Relaxed structures: Pt5S3Se6Te

Biaxial strain was applied to Pt5S3Se6Te in the (0001) plane. Positive strain is tensile. Indices refer to the conventional cell of the ordered crystal (P3m1). The atoms and the rest of the lattice relaxed, so that the only stress is the imposed one.

Pt5S3Se6Te (P3m1), +0.75% biaxial strain in the (0001) plane, relaxed in r2SCAN+D3(BJ) (VASP):
{"group": "P3m1", "cell": {"a": 3.741, "c": 25.23}, "sites": [["Pt", "1a", 0, 0, 0.2], ["Pt", "1a", 0, 0, 0.4049], ["Pt", "1a", 0, 0, 0.5981], ["Pt", "1a", 0, 0, 0.8013], ["Pt", "1a", 0, 0, 0.9922], ["S", "1b", "1/3", "2/3", 0.4506], ["S", "1c", "2/3", "1/3", 0.1544], ["S", "1c", "2/3", "1/3", 0.9448], ["Se", "1b", "1/3", "2/3", 0.2507], ["Se", "1b", "1/3", "2/3", 0.6491], ["Se", "1b", "1/3", "2/3", 0.8522], ["Se", "1c", "2/3", "1/3", 0.3545], ["Se", "1c", "2/3", "1/3", 0.547], ["Se", "1c", "2/3", "1/3", 0.7503], ["Te", "1b", "1/3", "2/3", 0.05]]}

Pt5S3Se6Te (P3m1), +0.75% biaxial strain in the (0001) plane, relaxed in rev-vdW-DF2 (VASP):
{"group": "P3m1", "cell": {"a": 3.789, "c": 24.273}, "sites": [["Pt", "1a", 0, 0, 0.2004], ["Pt", "1a", 0, 0, 0.4032], ["Pt", "1a", 0, 0, 0.5967], ["Pt", "1a", 0, 0, 0.801], ["Pt", "1a", 0, 0, 0.995], ["S", "1b", "1/3", "2/3", 0.4505], ["S", "1c", "2/3", "1/3", 0.1531], ["S", "1c", "2/3", "1/3", 0.9459], ["Se", "1b", "1/3", "2/3", 0.2532], ["Se", "1b", "1/3", "2/3", 0.6497], ["Se", "1b", "1/3", "2/3", 0.854], ["Se", "1c", "2/3", "1/3", 0.3508], ["Se", "1c", "2/3", "1/3", 0.5436], ["Se", "1c", "2/3", "1/3", 0.748], ["Te", "1b", "1/3", "2/3", 0.055]]}

Pt5S3Se6Te (P3m1), +1.5% biaxial strain in the (0001) plane, relaxed in r2SCAN+D3(BJ) (VASP):
{"group": "P3m1", "cell": {"a": 3.769, "c": 24.833}, "sites": [["Pt", "1a", 0, 0, 0.2], ["Pt", "1a", 0, 0, 0.404], ["Pt", "1a", 0, 0, 0.5979], ["Pt", "1a", 0, 0, 0.8011], ["Pt", "1a", 0, 0, 0.9934], ["S", "1b", "1/3", "2/3", 0.4499], ["S", "1c", "2/3", "1/3", 0.1542], ["S", "1c", "2/3", "1/3", 0.9457], ["Se", "1b", "1/3", "2/3", 0.2509], ["Se", "1b", "1/3", "2/3", 0.6491], ["Se", "1b", "1/3", "2/3", 0.8523], ["Se", "1c", "2/3", "1/3", 0.3536], ["Se", "1c", "2/3", "1/3", 0.5466], ["Se", "1c", "2/3", "1/3", 0.7499], ["Te", "1b", "1/3", "2/3", 0.0512]]}

Pt5S3Se6Te (P3m1), +1.5% biaxial strain in the (0001) plane, relaxed in rev-vdW-DF2 (VASP):
{"group": "P3m1", "cell": {"a": 3.817, "c": 23.993}, "sites": [["Pt", "1a", 0, 0, 0.2005], ["Pt", "1a", 0, 0, 0.4028], ["Pt", "1a", 0, 0, 0.5968], ["Pt", "1a", 0, 0, 0.8007], ["Pt", "1a", 0, 0, 0.9955], ["S", "1b", "1/3", "2/3", 0.45], ["S", "1c", "2/3", "1/3", 0.1532], ["S", "1c", "2/3", "1/3", 0.9464], ["Se", "1b", "1/3", "2/3", 0.2534], ["Se", "1b", "1/3", "2/3", 0.6497], ["Se", "1b", "1/3", "2/3", 0.8538], ["Se", "1c", "2/3", "1/3", 0.3504], ["Se", "1c", "2/3", "1/3", 0.5437], ["Se", "1c", "2/3", "1/3", 0.7478], ["Te", "1b", "1/3", "2/3", 0.0554]]}

Pt5S3Se6Te (P3m1), +2.25% biaxial strain in the (0001) plane, relaxed in r2SCAN+D3(BJ) (VASP):
{"group": "P3m1", "cell": {"a": 3.796, "c": 24.462}, "sites": [["Pt", "1a", 0, 0, 0.1999], ["Pt", "1a", 0, 0, 0.4034], ["Pt", "1a", 0, 0, 0.5975], ["Pt", "1a", 0, 0, 0.8011], ["Pt", "1a", 0, 0, 0.9945], ["S", "1b", "1/3", "2/3", 0.4495], ["S", "1c", "2/3", "1/3", 0.1539], ["S", "1c", "2/3", "1/3", 0.9465], ["Se", "1b", "1/3", "2/3", 0.251], ["Se", "1b", "1/3", "2/3", 0.6489], ["Se", "1b", "1/3", "2/3", 0.8525], ["Se", "1c", "2/3", "1/3", 0.3528], ["Se", "1c", "2/3", "1/3", 0.5461], ["Se", "1c", "2/3", "1/3", 0.7498], ["Te", "1b", "1/3", "2/3", 0.0525]]}

Pt5S3Se6Te (P3m1), +2.25% biaxial strain in the (0001) plane, relaxed in rev-vdW-DF2 (VASP):
{"group": "P3m1", "cell": {"a": 3.845, "c": 23.757}, "sites": [["Pt", "1a", 0, 0, 0.2005], ["Pt", "1a", 0, 0, 0.4026], ["Pt", "1a", 0, 0, 0.5965], ["Pt", "1a", 0, 0, 0.8008], ["Pt", "1a", 0, 0, 0.9959], ["S", "1b", "1/3", "2/3", 0.4497], ["S", "1c", "2/3", "1/3", 0.1533], ["S", "1c", "2/3", "1/3", 0.9468], ["Se", "1b", "1/3", "2/3", 0.2533], ["Se", "1b", "1/3", "2/3", 0.6493], ["Se", "1b", "1/3", "2/3", 0.8538], ["Se", "1c", "2/3", "1/3", 0.3504], ["Se", "1c", "2/3", "1/3", 0.5435], ["Se", "1c", "2/3", "1/3", 0.748], ["Te", "1b", "1/3", "2/3", 0.0556]]}

Pt5S3Se6Te (P3m1), +2.25% biaxial strain in the (0001) plane, other dimensions held, relaxed in r2SCAN+D3(BJ) (VASP):
{"group": "P3m1", "cell": {"a": 3.796, "c": 25.641}, "sites": [["Pt", "1a", 0, 0, 0.1993], ["Pt", "1a", 0, 0, 0.4051], ["Pt", "1a", 0, 0, 0.5988], ["Pt", "1a", 0, 0, 0.8016], ["Pt", "1a", 0, 0, 0.9919], ["S", "1b", "1/3", "2/3", 0.4492], ["S", "1c", "2/3", "1/3", 0.1553], ["S", "1c", "2/3", "1/3", 0.9459], ["Se", "1b", "1/3", "2/3", 0.2482], ["Se", "1b", "1/3", "2/3", 0.6481], ["Se", "1b", "1/3", "2/3", 0.8509], ["Se", "1c", "2/3", "1/3", 0.3566], ["Se", "1c", "2/3", "1/3", 0.5494], ["Se", "1c", "2/3", "1/3", 0.7523], ["Te", "1b", "1/3", "2/3", 0.0476]]}

Pt5S3Se6Te (P3m1), +2.25% biaxial strain in the (0001) plane, other dimensions held, relaxed in rev-vdW-DF2 (VASP):
{"group": "P3m1", "cell": {"a": 3.845, "c": 24.568}, "sites": [["Pt", "1a", 0, 0, 0.1999], ["Pt", "1a", 0, 0, 0.4025], ["Pt", "1a", 0, 0, 0.5968], ["Pt", "1a", 0, 0, 0.8015], ["Pt", "1a", 0, 0, 0.9956], ["S", "1b", "1/3", "2/3", 0.4485], ["S", "1c", "2/3", "1/3", 0.154], ["S", "1c", "2/3", "1/3", 0.9478], ["Se", "1b", "1/3", "2/3", 0.2512], ["Se", "1b", "1/3", "2/3", 0.6482], ["Se", "1b", "1/3", "2/3", 0.8531], ["Se", "1c", "2/3", "1/3", 0.3518], ["Se", "1c", "2/3", "1/3", 0.5452], ["Se", "1c", "2/3", "1/3", 0.7501], ["Te", "1b", "1/3", "2/3", 0.0537]]}
